SnBiInTe4 (R3m)

SnBiInTe4 was modelled from SnBiSbTe4 (R3m; itself made from SnSb2Te4 by substitution) by replacing Sb by In.

How was it computed?
rev-vdW-DF2: plane-wave DFT (VASP), gave the structure

Computing times, on virtual CPUs of a shared server
Method | k-points | One run
rev-vdW-DF2 (VASP) | 9×9×9 | 2.7 min on 4 CPUs
One run is the wall time to compute the 7-atom cell from scratch, at fixed geometry with those k-points, plus any analysis of its bands, orbitals and charges, which differs between methods.

Where are the atoms?
{"space_group": "R3m (No. 160, hexagonal axes)", "abc_angstrom": [4.399, 4.399, 41.025], "angles": [90, 90, 120], "sites": [["Sn", "3a", 0, 0, 0.9983], ["In", "3a", 0, 0, 0.5723], ["Te", "3a", 0, 0, 0.8696], ["Te", "3a", 0, 0, 0.1366], ["Te", "3a", 0, 0, 0.7098], ["Te", "3a", 0, 0, 0.2858], ["Bi", "3a", 0, 0, 0.4277]]}

In has 6 Te at 2.94 to 3.18 Å; Sn has 6 Te at 3.14 to 3.16 Å; Bi has 6 Te at 3.07 to 3.30 Å.

What does the calculation predict?
Property | rev-vdW-DF2
Formation energy (eV/atom) | −0.252
Volume per atom (Å³) | 32.75

It has no band gap in rev-vdW-DF2. mBJ in the program VASP has no result, as it failed a test of convergence.